Computed properties of BaCuSn (Imm2)

This crystal was derived from BaAgSn (Imm2) by replacing Ag by Cu.

We optimised the atoms and lattice with plane-wave r2SCAN, keeping the symmetry. For comparison we relaxed it with PBEsol.

Computing times, on virtual CPUs of a shared Intel Xeon server
Method | k-points | One run
r2SCAN | 9×9×9 | 3.9 min on 2 CPUs
PBEsol | 9×9×9 | 4.6 min on 1 CPU
r2SCAN+SOC | 9×9×9 | 4.5 min on 4 CPUs
HSE06 | 7×7×7 | 2.9 min on 8 CPUs
One run is the wall time to compute the 6-atom cell from scratch, at fixed geometry with those k-points, plus any analysis of its bands, orbitals and charges, which differs between methods.

The plasma energy is the unscreened one, from the bands' slopes on the Fermi surface, which was sampled on a fine grid of its own, and not on the k-mesh. It is not the plasmon's energy, which is shifted by transitions between bands. Among metals that have been measured, Drude fits to optical data mostly come within 10% of such values for simple and noble metals. They are up to about 40% lower for transition metals and their compounds, and lower still for strongly correlated ones. The mean over directions is a root mean square. The resistivity is only the part that phonons cause in a perfect, ordered crystal, by the Boltzmann equation with harmonic phonons and no thermal expansion. In tests, half of 74 compounds measured 1.1 to 2 times r2SCAN's value, or 1.2 to 2.1 times PBEsol's, in part from their defects. A quarter measured more, carbides often several times as much, and a few about a third less than was computed. The mean over directions is the inverse of the mean conductivity, and is near a polycrystal's value.

The crystal is orthorhombic (Imm2). Its primitive cell in extended XYZ format, in Å:
6
Lattice="-2.4268 4.1656 4.146 2.4268 -4.1656 4.146 2.4268 4.1656 -4.146" pbc="T T T"
Cu 0 1.849 5.201
Cu 2.427 2.317 1.055
Sn 0 2.563 2.422
Sn 0 5.768 2.422
Ba 0 0 0.029
Ba 2.427 0 3.496

At 0 K, r2SCAN finds no imaginary vibration in a supercell of 48 atoms.

Property | Method and value
Formation energy (eV/atom) | r2SCAN gives −0.409, PBEsol gives −0.384
Volume per atom (Å³) | r2SCAN gives 27.94, PBEsol gives 26.49
Resistivity from phonons at 300 K (mean over directions), in μΩ cm | PBEsol gives 60.1
Drude plasma energy (mean over directions), in eV | r2SCAN gives 2.05, PBEsol gives 2.20

It has no band gap in r2SCAN, and the states at the Fermi level are mainly Sn p and Ba d. It has none in HSE06 either.